Computed properties of Hf3Pt2NiSi3 (Imm2)

This crystal was modelled from Ti3Pt2NiSi3 (Imm2; itself made from TiPtSi by substitution) by replacing Ti by Hf.

The geometry is from r2SCAN (VASP, 450 eV cutoff) under symmetry constraints. Single-point runs followed with the hybrid HSE06 (VASP). Values from PBEsol (VASP) follow a separate relaxation.

Computing times, on virtual CPUs of a shared Intel Xeon server
Method | k-points | One run
r2SCAN (VASP) | 6×6×6 | not given
r2SCAN (GPAW) | 6×6×6 | 19 min on 8 CPUs
PBEsol (VASP) | 6×6×6 | not given
SCAN (VASP) | 6×6×6 | not given
TASK (VASP) | 6×6×6 | not given
r2SCAN0 (VASP) | 4×4×4 | not given
HSE06 (VASP) | 4×4×4 | not given
One run is the wall time to compute the 9-atom cell from scratch, at fixed geometry with those k-points, plus any analysis of its bands, orbitals and charges, which differs between methods.

The properties listed below are for a state with no moment on Ni. Spin-orbit coupling is left out of the properties listed below, though the crystal holds Pt.

The crystal is orthorhombic (Imm2). Its primitive cell in fractional coordinates:
a, b, c = 4.211, 5.978, 7.296 Å; α, β, γ = 114.19°, 73.23°, 90°
Si 0.6635 0.3338 0.6731
Si 0.3365 0.6607 0.3269
Si 0 0.0042 0
Hf 0.6611 0.8493 0.6779
Hf 0.3389 0.1714 0.3221
Hf 0 0.4804 0
Ni 0.5 0.2516 0
Pt 0.1653 0.5841 0.6693
Pt 0.8347 0.9147 0.3307

Band gap (eV): r2SCAN gives 0.97, HSE06 gives 1.20, PBEsol gives 0.84
Formation energy (eV/atom): r2SCAN gives −1.025, PBEsol gives −0.973
Volume per atom (Å³): r2SCAN gives 17.66, PBEsol gives 17.43
Harmonic-mean electron mass (m_e): r2SCAN gives 0.924, PBEsol gives 0.896

In r2SCAN the gap is indirect; the valence edge is mainly Hf d and Pt p; the conduction edge is mainly Ni d, Hf d and Pt d. r2SCAN0 typically makes a semiconductor's gap 0.7 eV too wide. The hybrid r2SCAN0 in the program VASP disagrees on the band gap, giving 1.92 eV.

At 0 K, the machine-learned potential PET-OMat-S finds no imaginary vibration in a supercell of 36 atoms.